Relaxed structures: CuAlTe2

Sheets with different numbers of (001) layers were taken from layered CuAlTe2, stacked as in the bulk. Indices refer to the conventional cell of the ordered crystal (Pm). Each sheet stands free in vacuum, and its atoms and in-plane lattice relaxed.

CuAlTe2 (Pm), relaxed in rVV10 (our DFT code):
{"group": "Pm", "cell": {"a": 4.187, "b": 4.162, "c": 6.208, "beta": 91.55}, "sites": [["Al", "1b", 0.5633, 0.5, 0.002], ["Cu", "1a", 0.9783, 0, 0.9973], ["Te", "1a", 0.5057, 0, 0.2773], ["Te", "1b", 0.0632, 0.5, 0.7257]]}

CuAlTe2 (Pm), relaxed in r2SCAN+D3(BJ)+SOC (our DFT code):
{"group": "Pm", "cell": {"a": 4.091, "b": 4.081, "c": 6.276, "beta": 90.95}, "sites": [["Al", "1b", 0.5487, 0.5, 0.0011], ["Cu", "1a", 0.998, 0, 0.9995], ["Te", "1a", 0.5155, 0, 0.2706], ["Te", "1b", 0.0483, 0.5, 0.7313]]}

A sheet of CuAlTe2 (Pm), 1 layer, relaxed in r2SCAN+D3(BJ) (our DFT code):
4
Lattice="4.0746 0 0 0 4.0814 0 0 0 16.4266" pbc="T T F"
Te 0 2.082 6.52
Al 2.037 2.234 8.216
Cu 0 4.078 8.225
Te 2.037 0.219 9.914

A sheet of CuAlTe2 (Pm), 1 layer, relaxed in rVV10 (our DFT code):
4
Lattice="4.1381 0 0 0 4.1562 0 0 0 16.4266" pbc="T T F"
Te 0 2.064 6.494
Al 2.069 2.333 8.21
Cu 0 4.074 8.238
Te 2.069 0.301 9.933

A sheet of CuAlTe2 (Pm), 1 layer, relaxed in r2SCAN+D3(BJ)+SOC (our DFT code):
4
Lattice="4.0753 0 0 0 4.082 0 0 0 16.4266" pbc="T T F"
Te 0 2.082 6.518
Al 2.038 2.235 8.215
Cu 0 4.079 8.226
Te 2.038 0.22 9.915

A sheet of CuAlTe2 (Pm), 1 layer, relaxed in HSE06+D3 (VASP) (doubtful):
4
Lattice="4.0985 0 0 0 4.0991 0 0 0 16.4266" pbc="T T F"
Te 0 2.163 6.523
Cu 0 0.114 8.218
Al 2.049 2.162 8.219
Te 2.049 0.113 9.914

A sheet of CuAlTe2 (Pm), 2 layers, relaxed in r2SCAN+D3(BJ) (our DFT code):
8
Lattice="4.078 0 0 0 4.0841 0 0 0 22.6358" pbc="T T F"
Te 0 2.107 6.472
Cu 0 0.019 8.185
Al 2.039 2.264 8.164
Te 2.039 0.248 9.861
Te 0 2.218 12.781
Cu 0 0.137 14.474
Al 2.039 2.369 14.477
Te 2.039 0.351 16.171

A sheet of CuAlTe2 (Pm), 2 layers, relaxed in rVV10 (our DFT code):
8
Lattice="4.1488 0 0 0 4.1685 0 0 0 22.6358" pbc="T T F"
Te 0 2.082 6.473
Al 2.074 2.35 8.184
Cu 0 4.097 8.222
Te 2.074 0.313 9.908
Te 0 2.218 12.728
Al 2.074 2.497 14.445
Cu 0 0.068 14.463
Te 2.074 0.458 16.163

A sheet of CuAlTe2 (Pm), 2 layers, relaxed in r2SCAN+D3(BJ)+SOC (our DFT code):
8
Lattice="4.0783 0 0 0 4.0857 0 0 0 22.6358" pbc="T T F"
Te 0 2.107 6.471
Cu 0 0.017 8.185
Al 2.039 2.267 8.163
Te 2.039 0.252 9.862
Te 0 2.216 12.781
Cu 0 0.132 14.475
Al 2.039 2.371 14.477
Te 2.039 0.354 16.172

A sheet of CuAlTe2 (Pm), 2 layers, relaxed in HSE06+D3 (VASP) (doubtful):
8
Lattice="4.0939 0 0 0 4.0941 0 0 0 22.6358" pbc="T T F"
Te 0 2.229 6.444
Al 2.047 2.234 8.138
Cu 0 0.18 8.15
Te 2.047 0.188 9.835
Te 0 2.252 12.811
Cu 0 0.205 14.497
Al 2.047 2.248 14.508
Te 2.047 0.2 16.202

A sheet of CuAlTe2 (Pm), 3 layers, relaxed in r2SCAN+D3(BJ) (our DFT code):
12
Lattice="4.0789 0 0 0 4.0854 0 0 0 28.845" pbc="T T F"
Te 0 2.136 6.437
Cu 0 0.047 8.15
Al 2.039 2.287 8.128
Te 2.039 0.27 9.826
Te 0 2.244 12.733
Cu 0 0.16 14.434
Al 2.039 2.396 14.425
Te 2.039 0.379 16.119
Te 0 2.356 19.026
Cu 0 0.274 20.718
Al 2.039 2.503 20.721
Te 2.039 0.485 22.415

A sheet of CuAlTe2 (Pm), 3 layers, relaxed in rVV10 (our DFT code):
12
Lattice="4.1543 0 0 0 4.1753 0 0 0 28.845" pbc="T T F"
Te 0 2.096 6.478
Al 2.077 2.372 8.186
Cu 0 4.111 8.226
Te 2.077 0.331 9.907
Te 0 2.234 12.707
Cu 0 0.08 14.447
Al 2.077 2.511 14.419
Te 2.077 0.468 16.138
Te 0 2.37 18.937
Cu 0 0.215 20.671
Al 2.077 2.654 20.651
Te 2.077 0.611 22.366

A sheet of CuAlTe2 (Pm), 3 layers, relaxed in r2SCAN+D3(BJ)+SOC (our DFT code):
12
Lattice="4.0798 0 0 0 4.0871 0 0 0 28.845" pbc="T T F"
Te 0 2.131 6.436
Al 2.04 2.292 8.128
Cu 0 0.039 8.151
Te 2.04 0.276 9.826
Te 0 2.24 12.732
Cu 0 0.154 14.435
Al 2.04 2.403 14.425
Te 2.04 0.386 16.12
Te 0 2.353 19.025
Cu 0 0.268 20.719
Al 2.04 2.51 20.721
Te 2.04 0.492 22.416

A sheet of CuAlTe2 (Pm), 3 layers, relaxed in HSE06+D3 (VASP):
12
Lattice="4.096 0 0 0 4.0963 0 0 0 28.845" pbc="T T F"
Te 0 2.299 6.389
Cu 0 0.249 8.095
Al 2.048 2.303 8.082
Te 2.048 0.256 9.778
Te 0 2.319 12.734
Cu 0 0.269 14.426
Al 2.048 2.325 14.427
Te 2.048 0.278 16.12
Te 0 2.346 19.079
Cu 0 0.298 20.762
Al 2.048 2.343 20.775
Te 2.048 0.294 22.468
